Relaxed structures: La2O2BrI

In La2O2BrI, every La atom was replaced by Sc or Bi. Each began in the structure of La2O2BrI, and the atoms and the lattice relaxed within its symmetry.

La2O2BrI (P4mm), relaxed in rev-vdW-DF2 (VASP):
{"group": "P4mm", "cell": {"a": 4.132, "c": 8.325}, "sites": [["Br", "1b", 0.5, 0.5, 0.8244], ["I", "1a", 0, 0, 0.5182], ["La", "1a", 0, 0, 0.0047], ["La", "1b", 0.5, 0.5, 0.2929], ["O", "2c", 0, 0.5, 0.1513]]}

La2O2BrI (P4mm), relaxed in r2SCAN+D3(BJ) (VASP):
{"group": "P4mm", "cell": {"a": 4.128, "c": 8.4}, "sites": [["Br", "1b", 0.5, 0.5, 0.8271], ["I", "1a", 0, 0, 0.516], ["La", "1a", 0, 0, 0.0062], ["La", "1b", 0.5, 0.5, 0.2911], ["O", "2c", 0, 0.5, 0.1511]]}

La2O2BrI (P4mm), relaxed in PBEsol+D3(BJ) (SIESTA) (doubtful: it relaxed to a cell whose proportions differ from the given one's by over 8%):
{"group": "P4mm", "cell": {"a": 4.119, "c": 7.673}, "sites": [["Br", "1b", 0.5, 0.5, 0.8097], ["I", "1a", 0, 0, 0.531], ["La", "1a", 0, 0, 0.9945], ["La", "1b", 0.5, 0.5, 0.3036], ["O", "2c", 0, 0.5, 0.152]]}

Sc2O2BrI (P4mm), unstable to distortion according to a learned potential, relaxed in LDA (GPAW):
{"group": "P4mm", "cell": {"a": 3.598, "c": 8.482}, "sites": [["Br", "1b", 0.5, 0.5, 0.8446], ["I", "1a", 0, 0, 0.4867], ["O", "2c", 0, 0.5, 0.1527], ["Sc", "1a", 0, 0, 0.0359], ["Sc", "1b", 0.5, 0.5, 0.2701]]}

Sc2O2BrI (P4mm), unstable to distortion according to a learned potential, relaxed in r2SCAN+D3(BJ) (VASP):
{"group": "P4mm", "cell": {"a": 3.665, "c": 8.682}, "sites": [["Br", "1b", 0.5, 0.5, 0.8467], ["I", "1a", 0, 0, 0.4848], ["O", "2c", 0, 0.5, 0.1527], ["Sc", "1a", 0, 0, 0.0367], ["Sc", "1b", 0.5, 0.5, 0.2692]]}

Bi2O2BrI (P4mm), relaxed in rev-vdW-DF2 (VASP):
{"group": "P4mm", "cell": {"a": 3.978, "c": 8.72}, "sites": [["Bi", "1a", 0, 0, 0.0086], ["Bi", "1b", 0.5, 0.5, 0.2949], ["Br", "1b", 0.5, 0.5, 0.8301], ["I", "1a", 0, 0, 0.5064], ["O", "2c", 0, 0.5, 0.1514]]}

Bi2O2BrI (P4mm), relaxed in LDA (GPAW):
{"group": "P4mm", "cell": {"a": 3.907, "c": 8.473}, "sites": [["Bi", "1a", 0, 0, 0.0062], ["Bi", "1b", 0.5, 0.5, 0.2963], ["Br", "1b", 0.5, 0.5, 0.8284], ["I", "1a", 0, 0, 0.5097], ["O", "2c", 0, 0.5, 0.1511]]}

Bi2O2BrI (P4mm), relaxed in r2SCAN+D3(BJ) (VASP):
{"group": "P4mm", "cell": {"a": 3.957, "c": 8.741}, "sites": [["Bi", "1a", 0, 0, 0.01], ["Bi", "1b", 0.5, 0.5, 0.2932], ["Br", "1b", 0.5, 0.5, 0.8328], ["I", "1a", 0, 0, 0.5041], ["O", "2c", 0, 0.5, 0.1513]]}

Bi2O2BrI (P4mm), relaxed in PBEsol+D3(BJ) (SIESTA) (doubtful: it relaxed to a cell whose proportions differ from the given one's by over 8%):
{"group": "P4mm", "cell": {"a": 3.973, "c": 8.057}, "sites": [["Bi", "1a", 0, 0, 0.9952], ["Bi", "1b", 0.5, 0.5, 0.3063], ["Br", "1b", 0.5, 0.5, 0.8156], ["I", "1a", 0, 0, 0.5234], ["O", "2c", 0, 0.5, 0.1511]]}
